Relaxed structures: NiCo2O4

In NiCo2O4, one Co atom in 8 (6-fold site) was replaced by Mn or Zn. All runs used one cell of 28 atoms, in which the atoms and the lattice relaxed.

NiCo2O4 (Imma), spin-polarized, relaxed in HSE06:
{"group": "Imma", "cell": {"a": 5.631, "b": 5.673, "c": 8.366}, "sites": [["Co", "4a", 0, 0, 0], ["Co", "4e", 0, 0.25, 0.3682], ["Ni", "4d", 0.25, 0.25, 0.75], ["O", "8h", 0, 0.0298, 0.7727], ["O", "8i", 0.2234, 0.25, 0.9969]]}

NiCo2O4 (Imma), spin-polarized, relaxed in HSE12s:
{"group": "Imma", "cell": {"a": 5.616, "b": 5.656, "c": 8.342}, "sites": [["Co", "4a", 0, 0, 0], ["Co", "4e", 0, 0.25, 0.3689], ["Ni", "4d", 0.25, 0.25, 0.75], ["O", "8h", 0, 0.0317, 0.7719], ["O", "8i", 0.2222, 0.25, 0.9962]]}

Mn substituting for Co (6-fold site) in NiCo2O4 (Imma), 1 in 8, spin-polarized, relaxed in r2SCAN:
{"group": "P2/m", "cell": {"a": 5.685, "b": 5.714, "c": 8.316, "beta": 90.02}, "sites": [["Co", "1d", 0.5, 0, 0], ["Co", "1f", 0, 0.5, 0.5], ["Co", "1h", 0.5, 0.5, 0.5], ["Co", "2m", 0.2543, 0, 0.6288], ["Co", "2n", 0.2498, 0.5, 0.863], ["Mn", "1a", 0, 0, 0], ["Ni", "4o", 0.2506, 0.2498, 0.2522], ["O", "2m", 0.018, 0, 0.2298], ["O", "2m", 0.4783, 0, 0.2277], ["O", "2n", 0.0226, 0.5, 0.2732], ["O", "2n", 0.4783, 0.5, 0.2731], ["O", "4o", 0.2488, 0.2249, 0.0006], ["O", "4o", 0.2504, 0.2765, 0.4977]]}

Mn substituting for Co (6-fold site) in NiCo2O4 (Imma), 1 in 8, spin-polarized, relaxed in PBEsol (doubtful):
{"group": "P2/m", "cell": {"a": 5.667, "b": 5.685, "c": 8.08, "beta": 90.09}, "sites": [["Co", "1d", 0.5, 0, 0], ["Co", "1f", 0, 0.5, 0.5], ["Co", "1h", 0.5, 0.5, 0.5], ["Co", "2m", 0.2557, 0, 0.3728], ["Co", "2n", 0.2485, 0.5, 0.1339], ["Mn", "1a", 0, 0, 0], ["Ni", "4o", 0.2503, 0.25, 0.7491], ["O", "2m", 0.0142, 0, 0.7638], ["O", "2m", 0.4846, 0, 0.7652], ["O", "2n", 0.0157, 0.5, 0.7339], ["O", "2n", 0.4826, 0.5, 0.7347], ["O", "4o", 0.2504, 0.2746, 0.5067], ["O", "4o", 0.2508, 0.2281, 0.994]]}

Mn substituting for Co (6-fold site) in NiCo2O4 (Imma), 1 in 8, spin-polarized, relaxed in HSE06:
{"group": "P2/m", "cell": {"a": 5.686, "b": 5.72, "c": 8.365, "beta": 90.14}, "sites": [["Co", "1d", 0.5, 0, 0], ["Co", "1f", 0, 0.5, 0.5], ["Co", "1h", 0.5, 0.5, 0.5], ["Co", "2m", 0.2543, 0, 0.3717], ["Co", "2n", 0.2484, 0.5, 0.1369], ["Mn", "1a", 0, 0, 0], ["Ni", "4o", 0.251, 0.2497, 0.747], ["O", "2m", 0.0213, 0, 0.7726], ["O", "2m", 0.4733, 0, 0.7731], ["O", "2n", 0.0287, 0.5, 0.7268], ["O", "2n", 0.4755, 0.5, 0.7269], ["O", "4o", 0.2476, 0.2214, 0.9994], ["O", "4o", 0.2503, 0.2786, 0.503]]}

Mn substituting for Co (6-fold site) in NiCo2O4 (Imma), 1 in 8, spin-polarized, relaxed in HSE12s:
{"group": "P2/m", "cell": {"a": 5.672, "b": 5.717, "c": 8.35, "beta": 90.19}, "sites": [["Co", "1d", 0.5, 0, 0], ["Co", "1f", 0, 0.5, 0.5], ["Co", "1h", 0.5, 0.5, 0.5], ["Co", "2m", 0.254, 0, 0.3723], ["Co", "2n", 0.2479, 0.5, 0.1356], ["Mn", "1a", 0, 0, 0], ["Ni", "4o", 0.2512, 0.25, 0.7469], ["O", "2m", 0.0214, 0, 0.7736], ["O", "2m", 0.4728, 0, 0.7732], ["O", "2n", 0.029, 0.5, 0.7272], ["O", "2n", 0.4762, 0.5, 0.7272], ["O", "4o", 0.2475, 0.2201, 0.9988], ["O", "4o", 0.2502, 0.2798, 0.5035]]}

Zn substituting for Co (6-fold site) in NiCo2O4 (Imma), 1 in 8, spin-polarized, relaxed in r2SCAN (doubtful: the cells may differ in a second way, such as a distortion that only some of them made, so their differences needn't come from the stated change):
{"group": "P2/m", "cell": {"a": 5.762, "b": 5.774, "c": 8.064, "beta": 90.1}, "sites": [["Co", "1d", 0.5, 0, 0], ["Co", "1f", 0, 0.5, 0.5], ["Co", "1h", 0.5, 0.5, 0.5], ["Co", "2m", 0.2393, 0, 0.6229], ["Co", "2n", 0.2563, 0.5, 0.8776], ["Ni", "4o", 0.2557, 0.2511, 0.2528], ["O", "2m", 0.0438, 0, 0.2558], ["O", "2m", 0.4975, 0, 0.2358], ["O", "2n", 0.0099, 0.5, 0.2651], ["O", "2n", 0.4718, 0.5, 0.2647], ["O", "4o", 0.2502, 0.2812, 0.4905], ["O", "4o", 0.2674, 0.2316, 0.016], ["Zn", "1a", 0, 0, 0]]}

Zn substituting for Co (6-fold site) in NiCo2O4 (Imma), 1 in 8, spin-polarized, relaxed in PBEsol (doubtful):
{"group": "P2/m", "cell": {"a": 5.732, "b": 5.696, "c": 8.002, "beta": 90.24}, "sites": [["Co", "1d", 0.5, 0, 0], ["Co", "1f", 0, 0.5, 0.5], ["Co", "1h", 0.5, 0.5, 0.5], ["Co", "2m", 0.2472, 0, 0.3712], ["Co", "2n", 0.2516, 0.5, 0.1284], ["Ni", "4o", 0.2541, 0.2511, 0.7483], ["O", "2m", 0.029, 0, 0.7438], ["O", "2m", 0.4894, 0, 0.7616], ["O", "2n", 0.015, 0.5, 0.7373], ["O", "2n", 0.4833, 0.5, 0.7359], ["O", "4o", 0.251, 0.2776, 0.5068], ["O", "4o", 0.2677, 0.2359, 0.9892], ["Zn", "1a", 0, 0, 0]]}

Zn substituting for Co (6-fold site) in NiCo2O4 (Imma), 1 in 8, spin-polarized, relaxed in HSE06 (doubtful: the cells may differ in a second way, such as a distortion that only some of them made, so their differences needn't come from the stated change):
{"group": "P2/m", "cell": {"a": 5.805, "b": 5.83, "c": 7.995, "beta": 90.27}, "sites": [["Co", "1d", 0.5, 0, 0], ["Co", "1f", 0, 0.5, 0.5], ["Co", "1h", 0.5, 0.5, 0.5], ["Co", "2m", 0.2394, 0, 0.3802], ["Co", "2n", 0.2543, 0.5, 0.119], ["Ni", "4o", 0.2573, 0.2509, 0.7467], ["O", "2m", 0.0491, 0, 0.7415], ["O", "2m", 0.4945, 0, 0.7619], ["O", "2n", 0.0162, 0.5, 0.7366], ["O", "2n", 0.4707, 0.5, 0.7359], ["O", "4o", 0.2509, 0.2853, 0.5137], ["O", "4o", 0.2681, 0.2286, 0.9773], ["Zn", "1a", 0, 0, 0]]}
